YMn2Hg (R3m)

This crystal was derived from YCo2Zn (R3m) by replacing Co by Mn, then replacing Zn by Hg.

Method
PBEsol: plane-wave DFT (our DFT code), gave the structure
PBEsol+SOC: plane-wave DFT (VASP), at the PBEsol geometry
AM05: plane-wave DFT (VASP), at the PBEsol geometry
BEEF-vdW: plane-wave DFT (VASP), relaxed for itself

Computing times, on virtual CPUs of a shared AMD EPYC server
Method | k-points | One run
PBEsol (our DFT code) | 12×12×12 | 2 min on 1 CPU
PBEsol+SOC (VASP) | 12×12×12 | not given
AM05 (VASP) | 12×12×12 | not given
BEEF-vdW (VASP) | 12×12×12 | not given
PBEsol+DMFT (w2dynamics) | 12×12×12 | not given
One run is the wall time to compute the 4-atom cell from scratch, at fixed geometry with those k-points, plus any analysis of its bands, orbitals and charges, which differs between methods. DMFT's k-points and times are for primitive cells, which can have fewer atoms, and one run covers its bands and all the iterations of its loop.

The Fermi velocity is from interpolated bands, which at times puts it 10 to 20% too low. BEEF-vdW is a GGA with nonlocal correlation for dispersion forces, fitted with surface chemistry in mind. The density of states is a broadened average over interpolated bands, and can be 20% or more from the value at the Fermi level itself. Bulk YMn2Hg was computed with parallel spins. At its relaxed geometry under PBEsol, one antiparallel start ends within 15 meV per magnetic atom, so the true order is left open. A review of the runs doubts the density of states, mean Fermi velocity and spin moment per atom from AM05 (VASP) and PBEsol+SOC (VASP), as a missing or small moment may come from starting with too little spin, or none.

Structure
data_YMn2Hg
_symmetry_space_group_name_H-M 'R3m'
_symmetry_Int_Tables_number 160
_cell_length_a 4.174
_cell_length_b 4.174
_cell_length_c 15.218
_cell_angle_alpha 90
_cell_angle_beta 90
_cell_angle_gamma 120
loop_
_atom_site_label
_atom_site_fract_x
_atom_site_fract_y
_atom_site_fract_z
Mn1 0 0 0.2059
Mn2 0 0 0.5375
Hg1 0 0 0.7905
Y1 0 0 0.0001

Stability
At 0 K, PBEsol finds it unstable against strain. In PBEsol it is unstable against its elements.

Properties
Property | Method and value
Spin moment per atom (μB) | PBEsol+SOC gives 0.00, AM05 gives 0.00, BEEF-vdW gives 1.21
Density of states at E_F (states/eV per atom) | PBEsol+SOC gives 1.11, AM05 gives 1.11, BEEF-vdW gives 0.99
Mean Fermi velocity (10⁵ m/s) | AM05 gives 1.9, BEEF-vdW gives 1.9

PBEsol in the program VASP has no result, as it relaxes the crystal to another structure. r2SCAN in our DFT code has no result, as it relaxes the crystal to another structure. Dynamical mean-field theory (PBEsol+DMFT in w2dynamics; U = 6 eV and J = 0.76 eV on Mn d) describes the paramagnet at 600 K. Such results depend on U and J. The paramagnet is a metal whose carriers scatter strongly off the large moments of Mn, so no mass enhancement is given. It has unscreened d moments of up to 2.3 μB.